Relaxed structures: TiS2

Superlattices of TiS2 and HfS2 were built with (0001) interfaces. Each has n planes of Ti and then n of Hf, and n was varied. Each stands free: its atoms and lattice relaxed, so the two kinds of layer share one in-plane lattice. The two pure crystals are given unstrained, in the same structure.

HfTiS4 (P-6m2), 1 + 1 superlattice, relaxed in rev-vdW-DF2 (Quantum ESPRESSO):
{"group": "P-6m2", "cell": {"a": 3.432, "c": 12.064}, "sites": [["Hf", "1a", 0, 0, 0], ["S", "2g", 0, 0, 0.3774], ["S", "2h", "1/3", "2/3", 0.1314], ["Ti", "1d", "1/3", "2/3", 0.5]]}

HfTiS4 (P-3m1), 2 + 2 superlattice, relaxed in r2SCAN+D3(BJ) (VASP):
{"group": "P-3m1", "cell": {"a": 3.433, "c": 24.322}, "sites": [["Hf", "2d", "1/3", "2/3", 0.8718], ["S", "2d", "1/3", "2/3", 0.0636], ["S", "2d", "1/3", "2/3", 0.1927], ["S", "2d", "1/3", "2/3", 0.5613], ["S", "2d", "1/3", "2/3", 0.6821], ["Ti", "2d", "1/3", "2/3", 0.3783]]}

HfTiS4 (P-3m1), 2 + 2 superlattice, relaxed in rev-vdW-DF2 (Quantum ESPRESSO):
{"group": "P-3m1", "cell": {"a": 3.436, "c": 23.939}, "sites": [["Hf", "2d", "1/3", "2/3", 0.8711], ["S", "2d", "1/3", "2/3", 0.0627], ["S", "2d", "1/3", "2/3", 0.1951], ["S", "2d", "1/3", "2/3", 0.5592], ["S", "2d", "1/3", "2/3", 0.6822], ["Ti", "2d", "1/3", "2/3", 0.3792]]}

HfS2 (P63/mmc), relaxed in rev-vdW-DF2 (Quantum ESPRESSO):
{"group": "P6_3/mmc", "cell": {"a": 3.514, "c": 12.336}, "sites": [["Hf", "2c", "1/3", "2/3", 0.25], ["S", "4f", "1/3", "2/3", 0.6231]]}
